HfZr3Ta2N6 (C2)

HfZr3Ta2N6 was modelled from Hf2NbN3 (Immm; itself made from HfN by substitution) by replacing Nb by Ta, then replacing 75% of the Hf by Zr in an ordered pattern.

How was it computed?
The geometry is from r2SCAN (500 eV cutoff) under symmetry constraints. Values from the machine-learned potential PET-OMAD-S follow a separate relaxation.

Computing times, on virtual CPUs of a shared AMD EPYC server
Method | k-points | One run
r2SCAN | 7×6×7 | 2.8 min on 1 CPU
PET-OMAD-S | n/a | under 1 s on 1 CPU
One run is the wall time to compute the 12-atom cell from scratch, at fixed geometry with those k-points, plus any analysis of its bands, orbitals and charges, which differs between methods.

The density of states is a broadened average over interpolated bands, and can be 20% or more from the value at the Fermi level itself.

Where are the atoms?
The crystal is monoclinic, C2 (No. 5), with a = 5.521 Å, b = 9.564 Å, c = 5.518 Å, β = 109.3°. Its sites are N 4c (0.245, 0.839, 0.251), 4c (0.253, 0.495, 0.254), 4c (0.256, 0.167, 0.256); Ta 2a (0, 0.007, 0), 2b (0, 0.503, 1/2); Zr 2a (0, 0.661, 0), 2b (0, 0.163, 1/2), 2a (0, 0.332, 0); Hf 2b (0, 0.834, 1/2).

What does the calculation predict?
Method | Formation energy (eV/atom) | Volume per atom (Å³) | Density of states within 0.4 eV of E_F (states/eV per atom)
r2SCAN | −1.617 | 11.46 | 0.34
PET-OMAD-S | −1.688 | 11.24 | n/a

It has no band gap in r2SCAN, and the states at the Fermi level are mainly Ta d and Zr d.

What is known of its stability?
At 0 K, r2SCAN finds it unstable, with imaginary vibration at the zone centre (down to 93i cm⁻¹).